Computed properties of RhNiPt2Al4 (Imm2)

RhNiPt2Al4 was built from RhNiCu2Al4 (Amm2; itself made from AlCu by substitution) by rearranging the Ni and Cu atoms into a pattern of space group Imm2, then replacing Cu by Pt.

How was it computed?
Our DFT code relaxed the cell in r2SCAN, with our DFT code's soft PAW datasets, plane waves to 500 eV, Gaussian smearing of 0.1 eV. That geometry also served for the hybrid HSE06 (our DFT code). A copy was also relaxed with PBEsol (our DFT code).

Computing times, on virtual CPUs of a shared AMD EPYC server
Method | k-points | One run
r2SCAN (our DFT code) | 6×6×6 | 3.3 min on 1 CPU
r2SCAN (VASP) | 6×6×6 | not given
PBEsol (our DFT code) | 6×6×6 | 2.4 min on 1 CPU
r2SCAN (our DFT code, second run) | 6×6×6 | 1.8 min on 1 CPU
HSE06 (our DFT code) | 6×6×6 | 4.2 min on 8 CPUs
One run is the wall time to compute the 16-atom cell from scratch, at fixed geometry with those k-points, plus any analysis of its bands, orbitals and charges, which differs between methods.

The properties listed below are for a state with no moment on Ni. HSE06 tends to make a metal's bands too wide and its moments too large, so a GGA is often nearer to measurement. The density of states is a broadened average over interpolated bands, and can be 20% or more from the value at the Fermi level itself.

Where are the atoms?
Orthorhombic, Imm2 (No. 44), with a = 5.934 Å, b = 5.964 Å, c = 12.195 Å
Al 8e (0.251, 0.245, 0.0061), 8e (0.236, 0.261, 0.2517)
Ni 2b (0, 1/2, 0.3867), 2b (0, 1/2, 0.1185)
Pt 2a (0, 0, 0.8795), 2b (1/2, 0, 0.3766), 2a (0, 0, 0.3779), 2a (0, 0, 0.6284)
Rh 2b (1/2, 0, 0.1343), 2a (0, 0, 0.1297)

What is known of its stability?
At 0 K, PBEsol finds no imaginary vibration at the zone centre.

What does the calculation predict?
Property | Method and value
Formation energy (eV/atom) | r2SCAN gives −0.938, PBEsol gives −0.894
Volume per atom (Å³) | r2SCAN gives 13.48, PBEsol gives 13.42
Bulk modulus (GPa) | PBEsol gives 195
Density of states within 0.4 eV of E_F (states/eV per atom) | r2SCAN gives 0.40, HSE06 gives 0.31, PBEsol gives 0.42
Highest phonon at Γ (cm⁻¹) | PBEsol gives 377

It has no band gap in r2SCAN. It has none in HSE06 either. The machine-learned potential SevenNet-0 has no result, as it relaxes the crystal to another structure.